Relaxed structures: Zn2SnGeO6

A uniaxial stress strained Zn2SnGeO6 along [001]. Positive strain is tensile. Indices refer to the conventional cell of the ordered crystal (C2/m). The atoms and the rest of the lattice relaxed, so that the only stress is the imposed one.

Zn2SnGeO6 (C2/m), relaxed in r2SCAN (VASP):
{"group": "C2/m", "cell": {"a": 11.538, "b": 3.103, "c": 6.587, "beta": 104.46}, "sites": [["Ge", "2b", 0, 0.5, 0], ["O", "4i", 0.0044, 0, 0.1875], ["O", "4i", 0.1226, 0.5, 0.5571], ["O", "4i", 0.1647, 0.5, 0.0618], ["Sn", "2c", 0, 0, 0.5], ["Zn", "4i", 0.2496, 0.5, 0.8037]]}

Zn2SnGeO6 (C2/m), -2% uniaxial strain along [001], relaxed in r2SCAN (VASP):
{"group": "C2/m", "cell": {"a": 11.537, "b": 3.112, "c": 6.455, "beta": 103.87}, "sites": [["Ge", "2b", 0, 0.5, 0], ["O", "4i", 0.0025, 0, 0.1863], ["O", "4i", 0.1226, 0.5, 0.5534], ["O", "4i", 0.1645, 0.5, 0.0642], ["Sn", "2c", 0, 0, 0.5], ["Zn", "4i", 0.2496, 0, 0.1994]]}

Zn2SnGeO6 (C2/m), -2% uniaxial strain along [001], relaxed in PBEsol (VASP):
{"group": "C2/m", "cell": {"a": 11.537, "b": 3.121, "c": 6.473, "beta": 104.12}, "sites": [["Ge", "2b", 0, 0.5, 0], ["O", "4i", 0.0025, 0, 0.1858], ["O", "4i", 0.1229, 0.5, 0.5529], ["O", "4i", 0.1654, 0.5, 0.065], ["Sn", "2c", 0, 0, 0.5], ["Zn", "4i", 0.2493, 0.5, 0.8017]]}

Zn2SnGeO6 (C2/m), -1% uniaxial strain along [001], relaxed in r2SCAN (VASP):
{"group": "C2/m", "cell": {"a": 11.541, "b": 3.107, "c": 6.521, "beta": 104.19}, "sites": [["Ge", "2b", 0, 0.5, 0], ["O", "4i", 0.0035, 0, 0.1869], ["O", "4i", 0.1226, 0.5, 0.5553], ["O", "4i", 0.1646, 0.5, 0.0631], ["Sn", "2c", 0, 0, 0.5], ["Zn", "4i", 0.2499, 0.5, 0.8023]]}

Zn2SnGeO6 (C2/m), -1% uniaxial strain along [001], relaxed in PBEsol (VASP):
{"group": "C2/m", "cell": {"a": 11.539, "b": 3.115, "c": 6.539, "beta": 104.41}, "sites": [["Ge", "2b", 0, 0.5, 0], ["O", "4i", 0.0034, 0, 0.1865], ["O", "4i", 0.123, 0.5, 0.5547], ["O", "4i", 0.1655, 0.5, 0.0638], ["Sn", "2c", 0, 0, 0.5], ["Zn", "4i", 0.2488, 0.5, 0.8034]]}

Zn2SnGeO6 (C2/m), +1% uniaxial strain along [001], relaxed in r2SCAN (VASP):
{"group": "C2/m", "cell": {"a": 11.537, "b": 3.098, "c": 6.653, "beta": 104.72}, "sites": [["Ge", "2b", 0, 0.5, 0], ["O", "4i", 0.005, 0, 0.1878], ["O", "4i", 0.1226, 0.5, 0.5587], ["O", "4i", 0.1649, 0.5, 0.0611], ["Sn", "2c", 0, 0, 0.5], ["Zn", "4i", 0.2488, 0.5, 0.8054]]}

Zn2SnGeO6 (C2/m), +1% uniaxial strain along [001], relaxed in PBEsol (VASP):
{"group": "C2/m", "cell": {"a": 11.54, "b": 3.105, "c": 6.671, "beta": 104.96}, "sites": [["Ge", "2b", 0, 0.5, 0], ["O", "4i", 0.005, 0, 0.1874], ["O", "4i", 0.123, 0.5, 0.5583], ["O", "4i", 0.1658, 0.5, 0.0618], ["Sn", "2c", 0, 0, 0.5], ["Zn", "4i", 0.2477, 0.5, 0.8066]]}

Zn2SnGeO6 (C2/m), +2% uniaxial strain along [001], relaxed in r2SCAN (VASP):
{"group": "C2/m", "cell": {"a": 11.536, "b": 3.094, "c": 6.719, "beta": 104.98}, "sites": [["Ge", "2b", 0, 0.5, 0], ["O", "4i", 0.0054, 0, 0.188], ["O", "4i", 0.1226, 0.5, 0.5604], ["O", "4i", 0.1651, 0.5, 0.0605], ["Sn", "2c", 0, 0, 0.5], ["Zn", "4i", 0.248, 0.5, 0.8072]]}

Zn2SnGeO6 (C2/m), +2% uniaxial strain along [001], relaxed in PBEsol (VASP):
{"group": "C2/m", "cell": {"a": 11.538, "b": 3.101, "c": 6.737, "beta": 105.23}, "sites": [["Ge", "2b", 0, 0.5, 0], ["O", "4i", 0.0056, 0, 0.1877], ["O", "4i", 0.1231, 0.5, 0.5601], ["O", "4i", 0.1659, 0.5, 0.0608], ["Sn", "2c", 0, 0, 0.5], ["Zn", "4i", 0.2472, 0.5, 0.8081]]}

Zn2SnGeO6 (C2/m), +2% uniaxial strain along [001], other dimensions held, relaxed in r2SCAN (VASP):
{"group": "C2/m", "cell": {"a": 11.552, "b": 3.103, "c": 6.719, "beta": 104.74}, "sites": [["Ge", "2b", 0, 0.5, 0], ["O", "4i", 0.0047, 0, 0.1875], ["O", "4i", 0.1223, 0.5, 0.5608], ["O", "4i", 0.1651, 0.5, 0.0616], ["Sn", "2c", 0, 0, 0.5], ["Zn", "4i", 0.2476, 0.5, 0.8074]]}

Zn2SnGeO6 (C2/m), +2% uniaxial strain along [001], other dimensions held, relaxed in PBEsol (VASP):
{"group": "C2/m", "cell": {"a": 11.557, "b": 3.11, "c": 6.737, "beta": 104.98}, "sites": [["Ge", "2b", 0, 0.5, 0], ["O", "4i", 0.005, 0, 0.1873], ["O", "4i", 0.1227, 0.5, 0.5607], ["O", "4i", 0.166, 0.5, 0.0618], ["Sn", "2c", 0, 0, 0.5], ["Zn", "4i", 0.2469, 0.5, 0.8083]]}
